HfZrO3S (Pmm2)

This crystal was modelled from HfZrO3Se (Pmm2; itself made from ZrO2 by substitution) by replacing Se by S.

Method
Structure relaxed by PBEsol in the program VASP. Also run on that structure: G0W0@PBE (VASP). Relaxed separately: the machine-learned potential MACE-MPA-0+D3(BJ).

Computing times, on virtual CPUs of a shared server
Method | k-points | One run
PBEsol (VASP) | 7×6×4 | not given
PBE0@PBE (GPAW) | 4×4×2 | 2.2 min on 2 CPUs
G0W0@PBE (VASP) | 3×3×2 | not given
MACE-MPA-0+D3(BJ) | n/a | under 1 s on 1 CPU
One run is the wall time to compute the 6-atom cell from scratch, at fixed geometry with those k-points, plus any analysis of its bands, orbitals and charges, which differs between methods.

A machine-learned potential finds that this structure, once disturbed, distorts and gains at least 20 meV per atom. The G0W0@PBE gap is rough, as its k-mesh is coarse. The formation energy's elemental references include the S8 molecule.

Properties
Property | Method and value
Band gap (eV) | PBEsol gives 1.52, G0W0@PBE gives 2.91
Formation energy (eV/atom) | PBEsol gives −2.921, MACE-MPA-0+D3(BJ) gives −3.028
Volume per atom (Å³) | PBEsol gives 14.80, MACE-MPA-0+D3(BJ) gives 14.55
Mean static permittivity | PBEsol gives 23.6
Harmonic-mean electron mass (m_e) | PBEsol gives 0.619
Long-wavelength refractive index | PBEsol gives 2.47

In PBEsol the gap is direct; the valence edge is mainly S p and O p; the conduction edge is mainly Zr d. PBE in the program GPAW disagrees on the volume per atom, giving 17.25 Å³.

Stability
At 0 K, PBEsol finds it unstable against strain.

Structure
The crystal is orthorhombic (Pmm2). Its primitive cell in extended XYZ format, in Å:
6
Lattice="3.4268 0 0 0 3.8869 0 0 0 6.6671" pbc="T T T"
O 0 1.943 5.498
O 1.713 0 4.667
O 1.713 0 0.59
S 0 1.943 2.254
Zr 1.713 1.943 3.984
Hf 0 0 6.342

Hf has 6 O at 1.94 to 2.40 Å; Zr has 4 O at 2.06 to 2.29 and 2 S at 2.43 Å.